Relaxed structures: Hf2ZrO6

In Hf2ZrO6, every O atom was replaced by S or Se. Each began in the structure of Hf2ZrO6, and the atoms and the lattice relaxed within its symmetry.

Hf2ZrO6 (Immm), unstable to distortion according to a learned potential, relaxed in PBE (VASP):
{"group": "Immm", "cell": {"a": 3.597, "b": 5.088, "c": 10.793}, "sites": [["Hf", "4i", 0, 0, 0.1671], ["O", "4g", 0, 0.2477, 0], ["O", "8l", 0, 0.2511, 0.3323], ["Zr", "2c", 0, 0, 0.5]]}

Hf2ZrSe6 (Immm), unstable to distortion according to a learned potential, relaxed in PBE (VASP):
{"group": "Immm", "cell": {"a": 4.351, "b": 6.624, "c": 14.68}, "sites": [["Hf", "4i", 0, 0, 0.1658], ["Se", "4g", 0, 0.2326, 0], ["Se", "8l", 0, 0.2372, 0.3327], ["Zr", "2c", 0, 0, 0.5]]}
